Relaxed structures: Ba2CdS3

Shear strain was applied to Ba2CdS3 between [100] and [001]. The strain is the decrease of the right angle between them, in hundredths of a radian. Only the atoms relaxed in the strained cells.

Ba2CdS3 (Pnma), relaxed in PBEsol (Quantum ESPRESSO):
{"group": "Pnma", "cell": {"a": 8.862, "b": 4.314, "c": 17.112}, "sites": [["Ba", "4c", 0.0784, 0.75, 0.215], ["Ba", "4c", 0.2364, 0.75, 0.9583], ["Cd", "4c", 0.1217, 0.75, 0.6312], ["S", "4c", 0.0158, 0.75, 0.4044], ["S", "4c", 0.1185, 0.25, 0.0723], ["S", "4c", 0.1848, 0.75, 0.7757]]}

Ba2CdS3 (Pnma), relaxed in rev-vdW-DF2 (CP2K):
{"group": "Pnma", "cell": {"a": 9.021, "b": 4.396, "c": 17.395}, "sites": [["Ba", "4c", 0.0783, 0.75, 0.2151], ["Ba", "4c", 0.2356, 0.75, 0.9583], ["Cd", "4c", 0.1214, 0.75, 0.6309], ["S", "4c", 0.0154, 0.75, 0.4045], ["S", "4c", 0.1191, 0.25, 0.0723], ["S", "4c", 0.1848, 0.75, 0.7754]]}

Ba2CdS3 (Pnma), +1.8% shear strain between [100] and [001], relaxed in r2SCAN (VASP):
{"group": "P2_1/m", "cell": {"a": 8.986, "b": 4.368, "c": 17.381, "beta": 91.03}, "sites": [["Ba", "2e", 0.0809, 0.25, 0.7847], ["Ba", "2e", 0.2339, 0.25, 0.0432], ["Ba", "2e", 0.264, 0.75, 0.5416], ["Ba", "2e", 0.421, 0.75, 0.2851], ["Cd", "2e", 0.1208, 0.25, 0.3685], ["Cd", "2e", 0.3789, 0.75, 0.8695], ["S", "2e", 0.0151, 0.25, 0.5966], ["S", "2e", 0.1221, 0.75, 0.9276], ["S", "2e", 0.1819, 0.25, 0.2255], ["S", "2e", 0.3169, 0.75, 0.7252], ["S", "2e", 0.3795, 0.25, 0.4282], ["S", "2e", 0.4834, 0.75, 0.0966]]}

Ba2CdS3 (Pnma), +1.8% shear strain between [100] and [001], relaxed in PBEsol (Quantum ESPRESSO):
{"group": "P2_1/m", "cell": {"a": 8.862, "b": 4.314, "c": 17.114, "beta": 91.03}, "sites": [["Ba", "2e", 0.0793, 0.25, 0.7848], ["Ba", "2e", 0.2354, 0.25, 0.0424], ["Ba", "2e", 0.2627, 0.75, 0.5411], ["Ba", "2e", 0.4225, 0.75, 0.2852], ["Cd", "2e", 0.1214, 0.25, 0.3683], ["Cd", "2e", 0.378, 0.75, 0.8692], ["S", "2e", 0.0154, 0.25, 0.5958], ["S", "2e", 0.1192, 0.75, 0.9274], ["S", "2e", 0.1842, 0.25, 0.2245], ["S", "2e", 0.3145, 0.75, 0.7242], ["S", "2e", 0.3822, 0.25, 0.4281], ["S", "2e", 0.4836, 0.75, 0.0955]]}

Ba2CdS3 (Pnma), +1.8% shear strain between [100] and [001], relaxed in rev-vdW-DF2 (CP2K):
{"group": "P2_1/m", "cell": {"a": 9.021, "b": 4.396, "c": 17.397, "beta": 91.03}, "sites": [["Ba", "2e", 0.0794, 0.25, 0.7847], ["Ba", "2e", 0.2345, 0.25, 0.0425], ["Ba", "2e", 0.2636, 0.75, 0.5411], ["Ba", "2e", 0.4224, 0.75, 0.2851], ["Cd", "2e", 0.1208, 0.25, 0.3687], ["Cd", "2e", 0.3784, 0.75, 0.8696], ["S", "2e", 0.0153, 0.25, 0.5956], ["S", "2e", 0.1198, 0.75, 0.9274], ["S", "2e", 0.184, 0.25, 0.2248], ["S", "2e", 0.3148, 0.75, 0.7245], ["S", "2e", 0.3813, 0.25, 0.4281], ["S", "2e", 0.484, 0.75, 0.0954]]}

Ba2CdS3 (Pnma), +3.6% shear strain between [100] and [001], relaxed in r2SCAN (VASP):
{"group": "P2_1/m", "cell": {"a": 8.987, "b": 4.368, "c": 17.383, "beta": 92.06}, "sites": [["Ba", "2e", 0.0827, 0.25, 0.7845], ["Ba", "2e", 0.2319, 0.25, 0.0442], ["Ba", "2e", 0.2635, 0.75, 0.5412], ["Ba", "2e", 0.4211, 0.75, 0.2854], ["Cd", "2e", 0.1201, 0.25, 0.3683], ["Cd", "2e", 0.3794, 0.75, 0.8702], ["S", "2e", 0.0151, 0.25, 0.5966], ["S", "2e", 0.1234, 0.75, 0.9274], ["S", "2e", 0.1804, 0.25, 0.2258], ["S", "2e", 0.3171, 0.75, 0.7253], ["S", "2e", 0.3798, 0.25, 0.4286], ["S", "2e", 0.4817, 0.75, 0.0967]]}

Ba2CdS3 (Pnma), +3.6% shear strain between [100] and [001], relaxed in PBEsol (Quantum ESPRESSO):
{"group": "P2_1/m", "cell": {"a": 8.863, "b": 4.314, "c": 17.116, "beta": 92.06}, "sites": [["Ba", "2e", 0.0809, 0.25, 0.7846], ["Ba", "2e", 0.2338, 0.25, 0.0434], ["Ba", "2e", 0.2622, 0.75, 0.5406], ["Ba", "2e", 0.4228, 0.75, 0.2855], ["Cd", "2e", 0.1207, 0.25, 0.3681], ["Cd", "2e", 0.3783, 0.75, 0.8699], ["S", "2e", 0.0155, 0.25, 0.5959], ["S", "2e", 0.1202, 0.75, 0.9271], ["S", "2e", 0.1829, 0.25, 0.2248], ["S", "2e", 0.3145, 0.75, 0.7242], ["S", "2e", 0.3825, 0.25, 0.4285], ["S", "2e", 0.4824, 0.75, 0.0955]]}

Ba2CdS3 (Pnma), +3.6% shear strain between [100] and [001], relaxed in rev-vdW-DF2 (CP2K):
{"group": "P2_1/m", "cell": {"a": 9.022, "b": 4.396, "c": 17.399, "beta": 92.06}, "sites": [["Ba", "2e", 0.0809, 0.25, 0.7846], ["Ba", "2e", 0.233, 0.25, 0.0434], ["Ba", "2e", 0.2631, 0.75, 0.5406], ["Ba", "2e", 0.4226, 0.75, 0.2853], ["Cd", "2e", 0.1198, 0.25, 0.3684], ["Cd", "2e", 0.3786, 0.75, 0.8702], ["S", "2e", 0.0156, 0.25, 0.5957], ["S", "2e", 0.1208, 0.75, 0.9272], ["S", "2e", 0.1828, 0.25, 0.225], ["S", "2e", 0.3148, 0.75, 0.7245], ["S", "2e", 0.3814, 0.25, 0.4284], ["S", "2e", 0.4829, 0.75, 0.0955]]}

Ba2CdS3 (Pnma), +5.4% shear strain between [100] and [001], relaxed in r2SCAN (VASP):
{"group": "P2_1/m", "cell": {"a": 8.989, "b": 4.368, "c": 17.387, "beta": 93.09}, "sites": [["Ba", "2e", 0.0846, 0.25, 0.7842], ["Ba", "2e", 0.2297, 0.25, 0.0455], ["Ba", "2e", 0.2631, 0.75, 0.5407], ["Ba", "2e", 0.4211, 0.75, 0.2857], ["Cd", "2e", 0.1192, 0.25, 0.3682], ["Cd", "2e", 0.3802, 0.75, 0.871], ["S", "2e", 0.0153, 0.25, 0.5966], ["S", "2e", 0.1249, 0.75, 0.9272], ["S", "2e", 0.1789, 0.25, 0.2262], ["S", "2e", 0.3174, 0.75, 0.7253], ["S", "2e", 0.3801, 0.25, 0.429], ["S", "2e", 0.4795, 0.75, 0.097]]}

Ba2CdS3 (Pnma), +5.4% shear strain between [100] and [001], relaxed in PBEsol (Quantum ESPRESSO):
{"group": "P2_1/m", "cell": {"a": 8.865, "b": 4.314, "c": 17.12, "beta": 93.09}, "sites": [["Ba", "2e", 0.083, 0.25, 0.7844], ["Ba", "2e", 0.2314, 0.25, 0.0447], ["Ba", "2e", 0.2619, 0.75, 0.5403], ["Ba", "2e", 0.4227, 0.75, 0.2858], ["Cd", "2e", 0.1196, 0.25, 0.368], ["Cd", "2e", 0.379, 0.75, 0.8708], ["S", "2e", 0.0161, 0.25, 0.596], ["S", "2e", 0.1217, 0.75, 0.9269], ["S", "2e", 0.1812, 0.25, 0.2252], ["S", "2e", 0.315, 0.75, 0.7243], ["S", "2e", 0.3825, 0.25, 0.429], ["S", "2e", 0.4803, 0.75, 0.0957]]}

Ba2CdS3 (Pnma), +5.4% shear strain between [100] and [001], relaxed in rev-vdW-DF2 (CP2K):
{"group": "P2_1/m", "cell": {"a": 9.024, "b": 4.396, "c": 17.403, "beta": 93.09}, "sites": [["Ba", "2e", 0.083, 0.25, 0.7844], ["Ba", "2e", 0.2308, 0.25, 0.0445], ["Ba", "2e", 0.2629, 0.75, 0.5403], ["Ba", "2e", 0.4224, 0.75, 0.2856], ["Cd", "2e", 0.1185, 0.25, 0.3682], ["Cd", "2e", 0.3793, 0.75, 0.8709], ["S", "2e", 0.0162, 0.25, 0.5958], ["S", "2e", 0.1221, 0.75, 0.9269], ["S", "2e", 0.1811, 0.25, 0.2254], ["S", "2e", 0.3153, 0.75, 0.7245], ["S", "2e", 0.3814, 0.25, 0.4288], ["S", "2e", 0.481, 0.75, 0.0957]]}
